Relaxed structures: FeCo3Al2

One point defect at a time was put into FeCo3Al2: Fe vacancy; Al-on-Fe antisite; Co vacancy (14-fold site). The perfect cell has 24 atoms. Its lattice was held, and the atoms relaxed.

FeCo3Al2 (P4/mmm), spin-polarized, relaxed in r2SCAN:
{"group": "P4/mmm", "cell": {"a": 2.837, "c": 8.508}, "sites": [["Al", "2g", 0, 0, 0.3322], ["Co", "1d", 0.5, 0.5, 0.5], ["Co", "2h", 0.5, 0.5, 0.1611], ["Fe", "1a", 0, 0, 0]]}

FeCo3Al2 (P4/mmm), spin-polarized, relaxed in r2SCAN+rVV10:
{"group": "P4/mmm", "cell": {"a": 2.83, "c": 8.487}, "sites": [["Al", "2g", 0, 0, 0.3321], ["Co", "1d", 0.5, 0.5, 0.5], ["Co", "2h", 0.5, 0.5, 0.161], ["Fe", "1a", 0, 0, 0]]}

A neutral Fe vacancy in FeCo3Al2 (P4/mmm), 24-atom cell, spin-polarized, relaxed in r2SCAN:
{"group": "I4/mmm", "cell": {"a": 5.675, "c": 17.016}, "sites": [["Al", "4e", 0, 0, 0.1659], ["Al", "4e", 0, 0, 0.3363], ["Al", "8g", 0, 0.5, 0.165], ["Co", "8f", 0.25, 0.25, 0.25], ["Co", "16m", 0.2474, 0.2474, 0.0792], ["Fe", "2b", 0, 0, 0.5], ["Fe", "4c", 0, 0.5, 0]]}

A neutral Fe vacancy in FeCo3Al2 (P4/mmm), 24-atom cell, spin-polarized, relaxed in PBEsol:
{"group": "I4/mmm", "cell": {"a": 5.651, "c": 16.879}, "sites": [["Al", "4e", 0, 0, 0.1651], ["Al", "4e", 0, 0, 0.3378], ["Al", "8g", 0, 0.5, 0.1642], ["Co", "8f", 0.25, 0.25, 0.25], ["Co", "16m", 0.2458, 0.2458, 0.0783], ["Fe", "2b", 0, 0, 0.5], ["Fe", "4c", 0, 0.5, 0]]}

A neutral Al-on-Fe antisite in FeCo3Al2 (P4/mmm), 24-atom cell, spin-polarized, relaxed in r2SCAN:
{"group": "I4/mmm", "cell": {"a": 5.675, "c": 17.016}, "sites": [["Al", "2a", 0, 0, 0], ["Al", "4e", 0, 0, 0.166], ["Al", "4e", 0, 0, 0.3336], ["Al", "8g", 0, 0.5, 0.1657], ["Co", "8f", 0.25, 0.25, 0.25], ["Co", "16m", 0.2476, 0.2476, 0.4186], ["Fe", "2b", 0, 0, 0.5], ["Fe", "4c", 0, 0.5, 0]]}

A neutral Al-on-Fe antisite in FeCo3Al2 (P4/mmm), 24-atom cell, spin-polarized, relaxed in PBEsol:
{"group": "I4/mmm", "cell": {"a": 5.651, "c": 16.879}, "sites": [["Al", "2a", 0, 0, 0], ["Al", "4e", 0, 0, 0.1663], ["Al", "4e", 0, 0, 0.3339], ["Al", "8g", 0, 0.5, 0.1656], ["Co", "8f", 0.25, 0.25, 0.25], ["Co", "16m", 0.2476, 0.2476, 0.4191], ["Fe", "2b", 0, 0, 0.5], ["Fe", "4c", 0, 0.5, 0]]}

A neutral Co vacancy (14-fold site) in FeCo3Al2 (P4/mmm), 24-atom cell, spin-polarized, relaxed in r2SCAN (doubtful):
{"group": "I4mm", "cell": {"a": 5.675, "c": 17.016}, "sites": [["Al", "8c", 0.2459, 0.2459, 0.0856], ["Al", "8c", 0.2484, 0.2484, 0.4164], ["Co", "2a", 0, 0, 0.33], ["Co", "2a", 0, 0, 0.5017], ["Co", "2a", 0, 0, 0.6689], ["Co", "2a", 0, 0, 0.8285], ["Co", "2a", 0, 0, 0.9974], ["Co", "4b", 0, 0.5, 0.0015], ["Co", "4b", 0, 0.5, 0.1697], ["Co", "4b", 0, 0.5, 0.3301], ["Fe", "8c", 0.2447, 0.2447, 0.2482]]}

A neutral Co vacancy (14-fold site) in FeCo3Al2 (P4/mmm), 24-atom cell, spin-polarized, relaxed in PBEsol:
{"group": "I4mm", "cell": {"a": 5.651, "c": 16.879}, "sites": [["Al", "8c", 0.2437, 0.2437, 0.0866], ["Al", "8c", 0.2499, 0.2499, 0.9158], ["Co", "2a", 0, 0, 0.3301], ["Co", "2a", 0, 0, 0.502], ["Co", "2a", 0, 0, 0.6693], ["Co", "2a", 0, 0, 0.8254], ["Co", "2a", 0, 0, 0.9971], ["Co", "4b", 0, 0.5, 0.0018], ["Co", "4b", 0, 0.5, 0.171], ["Co", "4b", 0, 0.5, 0.3294], ["Fe", "8c", 0.2437, 0.2437, 0.248]]}

A neutral Co vacancy (14-fold site) in FeCo3Al2 (P4/mmm), 24-atom cell, spin-polarized, relaxed in r2SCAN+rVV10 (doubtful):
{"group": "I4mm", "cell": {"a": 5.661, "c": 16.974}, "sites": [["Al", "8c", 0.2457, 0.2457, 0.0857], ["Al", "8c", 0.2485, 0.2485, 0.4163], ["Co", "2a", 0, 0, 0.33], ["Co", "2a", 0, 0, 0.5017], ["Co", "2a", 0, 0, 0.669], ["Co", "2a", 0, 0, 0.8283], ["Co", "2a", 0, 0, 0.9974], ["Co", "4b", 0, 0.5, 0.0015], ["Co", "4b", 0, 0.5, 0.1698], ["Co", "4b", 0, 0.5, 0.33], ["Fe", "8c", 0.2446, 0.2446, 0.2482]]}
